Relaxed structures: PtPd2Ni9

In PtPd2Ni9, one Pt atom in 4 was replaced by Zn, Ga or Ag. All runs used one cell of 48 atoms, in which the atoms and the lattice relaxed.

PtPd2Ni9 (P4/mmm), spin-polarized, relaxed in r2SCAN:
{"group": "P4/mmm", "cell": {"a": 3.614, "c": 10.836}, "sites": [["Ni", "1a", 0, 0, 0], ["Ni", "2e", 0, 0.5, 0.5], ["Ni", "2g", 0, 0, 0.3333], ["Ni", "4i", 0, 0.5, 0.1668], ["Pd", "2h", 0.5, 0.5, 0.3342], ["Pt", "1c", 0.5, 0.5, 0]]}

Zn substituting for Pt in PtPd2Ni9 (P4/mmm), 1 in 4, spin-polarized, relaxed in r2SCAN:
{"group": "I4/mmm", "cell": {"a": 7.215, "c": 21.646}, "sites": [["Ni", "8h", 0.2485, 0.2485, 0.5], ["Ni", "16m", 0.25, 0.25, 0.1663], ["Ni", "16n", 0, 0.2481, 0.4177], ["Ni", "16n", 0, 0.2491, 0.2503], ["Ni", "16n", 0, 0.2504, 0.0834], ["Pd", "4e", 0, 0, 0.1667], ["Pd", "4e", 0, 0, 0.3342], ["Pd", "8g", 0, 0.5, 0.1675], ["Pt", "2a", 0, 0, 0], ["Pt", "4c", 0, 0.5, 0], ["Zn", "2b", 0, 0, 0.5]]}

Zn substituting for Pt in PtPd2Ni9 (P4/mmm), 1 in 4, spin-polarized, relaxed in PBEsol:
{"group": "I4/mmm", "cell": {"a": 7.172, "c": 21.496}, "sites": [["Ni", "8h", 0.2485, 0.2485, 0.5], ["Ni", "16m", 0.2499, 0.2499, 0.3336], ["Ni", "16n", 0, 0.248, 0.4176], ["Ni", "16n", 0, 0.25, 0.2503], ["Ni", "16n", 0, 0.2504, 0.0833], ["Pd", "4e", 0, 0, 0.1671], ["Pd", "4e", 0, 0, 0.3337], ["Pd", "8g", 0, 0.5, 0.167], ["Pt", "2a", 0, 0, 0], ["Pt", "4c", 0, 0.5, 0], ["Zn", "2b", 0, 0, 0.5]]}

Ga substituting for Pt in PtPd2Ni9 (P4/mmm), 1 in 4, spin-polarized, relaxed in r2SCAN:
{"group": "I4/mmm", "cell": {"a": 7.217, "c": 21.647}, "sites": [["Ga", "2b", 0, 0, 0.5], ["Ni", "8h", 0.2485, 0.2485, 0.5], ["Ni", "16m", 0.2499, 0.2499, 0.1662], ["Ni", "16n", 0, 0.2481, 0.4177], ["Ni", "16n", 0, 0.2492, 0.2503], ["Ni", "16n", 0, 0.2503, 0.0834], ["Pd", "4e", 0, 0, 0.1667], ["Pd", "4e", 0, 0, 0.334], ["Pd", "8g", 0, 0.5, 0.1675], ["Pt", "2a", 0, 0, 0], ["Pt", "4c", 0, 0.5, 0]]}

Ga substituting for Pt in PtPd2Ni9 (P4/mmm), 1 in 4, spin-polarized, relaxed in PBEsol:
{"group": "I4/mmm", "cell": {"a": 7.173, "c": 21.499}, "sites": [["Ga", "2b", 0, 0, 0.5], ["Ni", "8h", 0.2484, 0.2484, 0.5], ["Ni", "16m", 0.2499, 0.2499, 0.3336], ["Ni", "16n", 0, 0.2479, 0.4176], ["Ni", "16n", 0, 0.25, 0.2502], ["Ni", "16n", 0, 0.2503, 0.0834], ["Pd", "4e", 0, 0, 0.1671], ["Pd", "4e", 0, 0, 0.3335], ["Pd", "8g", 0, 0.5, 0.167], ["Pt", "2a", 0, 0, 0], ["Pt", "4c", 0, 0.5, 0]]}

Ag substituting for Pt in PtPd2Ni9 (P4/mmm), 1 in 4, spin-polarized, relaxed in r2SCAN:
{"group": "I4/mmm", "cell": {"a": 7.236, "c": 21.694}, "sites": [["Ag", "2b", 0, 0, 0.5], ["Ni", "8h", 0.2478, 0.2478, 0], ["Ni", "16m", 0.2498, 0.2498, 0.167], ["Ni", "16n", 0, 0.2483, 0.2503], ["Ni", "16n", 0, 0.2504, 0.0837], ["Ni", "16n", 0, 0.2532, 0.4158], ["Pd", "4e", 0, 0, 0.1666], ["Pd", "4e", 0, 0, 0.3344], ["Pd", "8g", 0, 0.5, 0.1683], ["Pt", "2a", 0, 0, 0], ["Pt", "4c", 0, 0.5, 0]]}

Ag substituting for Pt in PtPd2Ni9 (P4/mmm), 1 in 4, spin-polarized, relaxed in PBEsol:
{"group": "I4/mmm", "cell": {"a": 7.191, "c": 21.543}, "sites": [["Ag", "2b", 0, 0, 0.5], ["Ni", "8h", 0.2479, 0.2479, 0], ["Ni", "16m", 0.2498, 0.2498, 0.1669], ["Ni", "16n", 0, 0.2493, 0.2503], ["Ni", "16n", 0, 0.2502, 0.0836], ["Ni", "16n", 0, 0.2529, 0.4159], ["Pd", "4e", 0, 0, 0.167], ["Pd", "4e", 0, 0, 0.3339], ["Pd", "8g", 0, 0.5, 0.1677], ["Pt", "2a", 0, 0, 0], ["Pt", "4c", 0, 0.5, 0]]}
